Relaxed structures: Sc6PtTe2

Films of Sc6PtTe2 with (10-10) faces were cut to different thicknesses. Each has the bulk's composition, and bare surfaces. Indices refer to the conventional cell of the ordered crystal (P-62m). The in-plane lattice was held at the bulk's, and all atoms relaxed.

The (10-10) surface of Sc6PtTe2 (P-62m), 6.7 Å film, relaxed in r2SCAN:
9
Lattice="7.7923 0 0 0 3.8034 0 0 0 18.269" pbc="T T F"
Sc 2.158 0 6.766
Te 7.733 1.902 6.915
Sc 4.762 1.902 7.386
Pt 4.313 0 9.134
Sc 7.091 0 9.134
Sc 2.148 1.902 9.134
Sc 4.762 1.902 10.883
Te 7.733 1.902 11.353
Sc 2.158 0 11.503

The (10-10) surface of Sc6PtTe2 (P-62m), 6.7 Å film, relaxed in PBEsol:
9
Lattice="7.7248 0 0 0 3.7367 0 0 0 18.269" pbc="T T F"
Sc 2.154 0 6.768
Te 7.674 1.868 6.932
Sc 4.738 1.868 7.396
Pt 4.24 0 9.134
Sc 7.027 0 9.134
Sc 2.087 1.868 9.134
Sc 4.738 1.868 10.873
Te 7.674 1.868 11.337
Sc 2.154 0 11.501

The (10-10) surface of Sc6PtTe2 (P-62m), 13.4 Å film, relaxed in r2SCAN:
18
Lattice="7.7923 0 0 0 3.8034 0 0 0 24.9594" pbc="T T F"
Sc 2.204 0 6.808
Te 7.781 1.902 6.922
Sc 4.936 1.902 7.383
Pt 3.948 0 8.864
Sc 7.03 0 9.18
Sc 2.007 1.902 9.217
Sc 4.837 1.902 10.678
Te 7.779 1.902 11.407
Sc 2.334 0 11.811
Sc 6.23 0 13.149
Te 3.883 1.902 13.552
Sc 0.941 1.902 14.282
Sc 5.903 1.902 15.742
Sc 3.134 0 15.78
Pt 0.052 0 16.096
Sc 1.04 1.902 17.577
Te 3.885 1.902 18.037
Sc 6.1 0 18.152

The (10-10) surface of Sc6PtTe2 (P-62m), 13.4 Å film, relaxed in PBEsol:
18
Lattice="7.7248 0 0 0 3.7367 0 0 0 24.9594" pbc="T T F"
Sc 2.196 0 6.842
Te 7.713 1.868 6.97
Sc 4.899 1.868 7.437
Pt 3.901 0 8.934
Sc 6.976 0 9.201
Sc 1.96 1.868 9.231
Sc 4.815 1.868 10.717
Te 7.717 1.868 11.416
Sc 2.31 0 11.82
Sc 6.172 0 13.139
Te 3.854 1.868 13.544
Sc 0.953 1.868 14.242
Sc 5.822 1.868 15.728
Sc 3.114 0 15.758
Pt 0.038 0 16.025
Sc 1.036 1.868 17.523
Te 3.851 1.868 17.99
Sc 6.058 0 18.117

The (10-10) surface of Sc6PtTe2 (P-62m), 20.1 Å film, relaxed in r2SCAN:
27
Lattice="7.7923 0 0 0 3.8034 0 0 0 31.6498" pbc="T T F"
Sc 2.22 0 6.772
Te 0.002 1.902 6.894
Sc 4.943 1.902 7.35
Pt 3.978 0 8.84
Sc 7.041 0 9.144
Sc 2.033 1.902 9.178
Sc 4.842 1.902 10.675
Te 7.788 1.902 11.361
Sc 2.36 0 11.761
Sc 6.231 0 13.164
Te 3.874 1.902 13.558
Sc 0.937 1.902 14.198
Sc 3.035 0 15.825
Pt 7.724 0 15.825
Sc 5.834 1.902 15.825
Sc 0.937 1.902 17.452
Te 3.874 1.902 18.092
Sc 6.231 0 18.486
Sc 2.36 0 19.889
Te 7.788 1.902 20.289
Sc 4.842 1.902 20.974
Sc 7.041 0 22.506
Sc 2.033 1.902 22.472
Pt 3.978 0 22.81
Sc 4.943 1.902 24.299
Te 0.002 1.902 24.755
Sc 2.22 0 24.878

The (10-10) surface of Sc6PtTe2 (P-62m), 20.1 Å film, relaxed in PBEsol:
27
Lattice="7.7248 0 0 0 3.7367 0 0 0 31.6498" pbc="T T F"
Sc 2.205 0 6.836
Te 7.72 1.868 6.969
Sc 4.9 1.868 7.433
Pt 3.921 0 8.938
Sc 6.981 0 9.194
Sc 1.977 1.868 9.222
Sc 4.815 1.868 10.738
Te 7.72 1.868 11.398
Sc 2.331 0 11.806
Sc 6.183 0 13.181
Te 3.852 1.868 13.575
Sc 0.949 1.868 14.193
Sc 3.034 0 15.825
Pt 7.679 0 15.825
Sc 5.778 1.868 15.825
Sc 0.949 1.868 17.457
Te 3.852 1.868 18.075
Sc 6.183 0 18.469
Sc 2.331 0 19.844
Te 7.72 1.868 20.252
Sc 4.815 1.868 20.912
Sc 1.977 1.868 22.427
Sc 6.981 0 22.455
Pt 3.921 0 22.712
Sc 4.9 1.868 24.216
Te 7.72 1.868 24.681
Sc 2.205 0 24.814
